Relaxed structures: CuZrF6

Films of CuZrF6 were cut with (001) or (100) faces. Each has the bulk's composition, and bare surfaces. Indices refer to the conventional cell of the ordered crystal (C2/m). On the tetragonal axes of the simpler crystal in which Cu and Zr aren't told apart, (001) is of the type {110} and (100) is of the type {100}. The in-plane lattice was held at the bulk's, and all atoms relaxed.

CuZrF6 (C2/m), spin-polarized, relaxed in PBEsol:
{"group": "C2/m", "cell": {"a": 7.83, "b": 7.893, "c": 5.668, "beta": 133.01}, "sites": [["Cu", "2a", 0, 0, 0], ["F", "4g", 0, 0.244, 0], ["F", "4i", 0.2049, 0.5, 0.4739], ["F", "4i", 0.2141, 0, 0.9406], ["Zr", "2b", 0, 0.5, 0]]}

The (001) surface of CuZrF6 (C2/m), 12.4 Å film, spin-polarized, relaxed in r2SCAN:
24
Lattice="5.546 -0.0242 0 -0.0706 5.5456 0 0 0 25.2022" pbc="T T F"
F 5.205 5.248 6.551
F 1.44 1.452 8.123
Zr 0.013 0.013 8.419
F 4.12 1.449 8.443
F 1.415 4.132 8.443
Cu 2.744 2.767 8.562
F 4.067 4.101 8.805
F 0.189 0.19 10.416
F 2.438 2.459 10.646
F 4.08 4.114 12.261
F 4.107 1.27 12.601
Zr 2.671 2.694 12.601
F 1.236 4.117 12.601
Cu 5.409 5.454 12.601
F 1.262 1.273 12.941
F 2.904 2.929 14.556
F 5.154 5.197 14.786
F 1.276 1.286 16.397
Cu 2.599 2.621 16.641
F 3.928 1.256 16.759
F 1.223 3.938 16.759
Zr 5.329 5.374 16.783
F 3.903 3.936 17.079
F 0.138 0.139 18.651

The (001) surface of CuZrF6 (C2/m), 12.4 Å film, spin-polarized, relaxed in PBEsol:
24
Lattice="5.5578 0.0001 0 -0.0465 5.5576 0 0 0 25.2022" pbc="T T F"
F 5.309 5.354 6.516
F 1.421 1.433 8.192
F 4.109 1.441 8.422
F 1.406 4.12 8.422
Zr 5.502 5.548 8.401
Cu 2.74 2.763 8.536
F 4.073 4.107 8.67
F 0.107 0.108 10.41
F 2.512 2.533 10.643
F 4.101 4.135 12.348
F 4.122 1.29 12.601
Zr 2.689 2.711 12.601
F 1.256 4.133 12.601
Cu 5.444 5.49 12.601
F 1.277 1.288 12.854
F 2.866 2.89 14.559
F 5.27 5.315 14.792
F 1.305 1.316 16.533
Cu 2.638 2.66 16.667
F 3.971 1.302 16.78
F 1.269 3.982 16.78
Zr 5.387 5.432 16.801
F 3.957 3.99 17.01
F 0.069 0.069 18.686

The (100) surface of CuZrF6 (C2/m), 8.6 Å film, spin-polarized, relaxed in r2SCAN:
24
Lattice="5.615 0 0 0 7.9101 0 0 0 21.1631" pbc="T T F"
F 2.847 0 6.026
F 1.273 3.955 6.798
Zr 2.524 0 7.875
Cu 2.671 3.955 7.86
F 2.823 1.962 7.976
F 2.823 5.949 7.976
F 0.667 0 8.445
F 4.331 3.955 8.819
F 3.677 0 9.576
F 1.435 3.955 9.665
Cu 5.304 0 10.582
F 5.304 1.895 10.582
Zr 5.304 3.955 10.582
F 5.304 6.015 10.582
F 3.557 3.955 11.498
F 1.315 0 11.587
F 0.661 3.955 12.344
F 4.325 0 12.718
F 2.17 1.962 13.187
F 2.17 5.949 13.187
Zr 2.468 0 13.288
Cu 2.321 3.955 13.303
F 3.719 3.955 14.365
F 2.146 0 15.137

The (100) surface of CuZrF6 (C2/m), 8.6 Å film, spin-polarized, relaxed in PBEsol:
24
Lattice="5.6668 0 0 0 7.8926 0 0 0 21.1631" pbc="T T F"
F 2.993 0 6.003
F 1.361 3.946 6.695
Zr 2.584 0 7.835
F 2.806 1.978 7.926
Cu 2.683 3.946 7.853
F 2.806 5.915 7.926
F 0.726 0 8.356
F 4.325 3.946 8.848
F 3.748 0 9.488
F 1.405 3.946 9.615
Cu 5.353 0 10.582
F 5.353 1.909 10.582
Zr 5.353 3.946 10.582
F 5.353 5.984 10.582
F 3.633 3.946 11.548
F 1.29 0 11.675
F 0.713 3.946 12.315
F 4.312 0 12.807
F 2.232 1.978 13.237
F 2.232 5.915 13.237
Zr 2.455 0 13.328
Cu 2.355 3.946 13.31
F 3.678 3.946 14.468
F 2.046 0 15.16

The (100) surface of CuZrF6 (C2/m), 8.6 Å film, spin-polarized, relaxed in HSE06:
24
Lattice="5.7739 0 0 0 7.9154 0 0 0 21.1631" pbc="T T F"
F 2.934 0 5.989
F 1.425 3.958 6.699
Zr 2.649 0 7.836
Cu 2.763 3.958 7.836
F 2.921 1.958 7.946
F 2.921 5.957 7.946
F 0.826 0 8.48
F 4.4 3.958 8.867
F 3.886 0 9.463
F 1.39 3.958 9.612
Cu 5.454 0 10.582
F 5.454 1.903 10.582
Zr 5.454 3.958 10.582
F 5.454 6.012 10.582
F 3.744 3.958 11.551
F 1.247 0 11.7
F 0.733 3.958 12.296
F 4.307 0 12.683
F 2.212 1.958 13.217
F 2.212 5.957 13.217
Zr 2.484 0 13.327
Cu 2.37 3.958 13.327
F 3.708 3.958 14.465
F 2.2 0 15.174
